Relaxed structures: LaCuO3

In LaCuO3, every Cu atom was replaced by Co or Au. Each began in the structure of LaCuO3, and the atoms and the lattice relaxed within its symmetry.

LaCuO3 (R-3c), relaxed in vdW-DF (SIESTA):
{"group": "R-3c", "cell": {"a": 5.675, "c": 13.405}, "sites": [["Cu", "6b", 0, 0, 0], ["La", "6a", 0, 0, 0.25], ["O", "18e", 0, 0.4357, 0.25]]}

LaCoO3 (R-3c), relaxed in vdW-DF (SIESTA):
{"group": "R-3c", "cell": {"a": 5.572, "c": 13.188}, "sites": [["Co", "6b", 0, 0, 0], ["La", "6a", 0, 0, 0.25], ["O", "18e", 0, 0.435, 0.25]]}

LaAuO3 (R-3c), unstable to distortion according to a learned potential, relaxed in PBEsol (our DFT code):
{"group": "R-3c", "cell": {"a": 5.966, "c": 13.26}, "sites": [["Au", "6b", 0, 0, 0], ["La", "6a", 0, 0, 0.25], ["O", "18e", 0, 0.3958, 0.25]]}

LaAuO3 (R-3c), unstable to distortion according to a learned potential, relaxed in vdW-DF (SIESTA):
{"group": "R-3c", "cell": {"a": 6.141, "c": 13.861}, "sites": [["Au", "6b", 0, 0, 0], ["La", "6a", 0, 0, 0.25], ["O", "18e", 0, 0.3909, 0.25]]}

LaAuO3 (R-3c), held on the lattice of LaCuO3, relaxed in r2SCAN (our DFT code):
{"group": "R-3c", "cell": {"a": 5.484, "c": 13.184}, "sites": [["Au", "6b", 0, 0, 0], ["La", "6a", 0, 0, 0.25], ["O", "18e", 0, 0.4089, 0.25]]}

LaAuO3 (R-3c), held on the lattice of LaCuO3, relaxed in PBEsol (our DFT code):
{"group": "R-3c", "cell": {"a": 5.468, "c": 13.057}, "sites": [["Au", "6b", 0, 0, 0], ["La", "6a", 0, 0, 0.25], ["O", "18e", 0, 0.4072, 0.25]]}

LaAuO3 (R-3c), held on the lattice of LaCuO3, relaxed in vdW-DF (SIESTA):
{"group": "R-3c", "cell": {"a": 5.675, "c": 13.404}, "sites": [["Au", "6b", 0, 0, 0], ["La", "6a", 0, 0, 0.25], ["O", "18e", 0, 0.4019, 0.25]]}
